Crystal record: Cd3ZnTeSSe2 (Cm)

This crystal was derived from Cd3ZnS2Se2 (Cmm2; itself made from Cd3ZnS4 by substitution) by replacing 50% of the S by Te in an ordered pattern.

LDA: plane-wave DFT (VASP), gave the structure
HSE06@PBE: hybrid DFT (GPAW), at the LDA geometry
MACE-MPA-0+D3(BJ): machine-learned potential, relaxed for itself

Computing times, on virtual CPUs of a shared server
Method | k-points | One run
LDA (VASP) | 4×4×4 | not given
GLLB-SC (GPAW) | 4×4×4 | 58 s on 2 CPUs
HSE06@PBE (GPAW) | 3×3×3 | 3.4 min on 2 CPUs
MACE-MPA-0+D3(BJ) | n/a | under 1 s on 1 CPU
One run is the wall time to compute the 8-atom cell from scratch, at fixed geometry with those k-points, plus any analysis of its bands, orbitals and charges, which differs between methods.

Spin-orbit coupling is left out of the properties listed below, though the crystal holds Te. The formation energy's elemental references include the S8 molecule.

The crystal is monoclinic (Cm). Its primitive cell in JSON:
{"lattice_angstrom": [[4.2, -4.2091, 0.0226], [4.2, 4.2091, -0.0226], [0.0, -0.032, 5.9534]], "species": ["Te", "S", "Zn", "Se", "Se", "Cd", "Cd", "Cd"], "fractional": [[0.2372, 0.7628, 0.2371], [0.761, 0.239, 0.2371], [0.9829, 0.0171, 0.9991], [0.7619, 0.7634, 0.762], [0.2366, 0.2381, 0.762], [0.516, 0.0114, 0.5026], [0.5157, 0.4843, 0.9975], [0.9886, 0.484, 0.5026]]}

Property | LDA | HSE06@PBE | MACE-MPA-0+D3(BJ)
Band gap (eV) | 0.50 | 1.50 | n/a
Formation energy (eV/atom) | −0.528 | n/a | −0.548
Volume per atom (Å³) | 26.31 | n/a | 27.68
Bulk modulus (GPa) | 60 | n/a | 50

In LDA the gap is direct; the valence edge is mainly Se p and Te p.

At 0 K, LDA finds no imaginary vibration at the zone centre. Its LDA energy of mixing from Cd3ZnS2Se2 and Cd3ZnTe2Se2 in the Cmm2 structure is +11 meV/atom.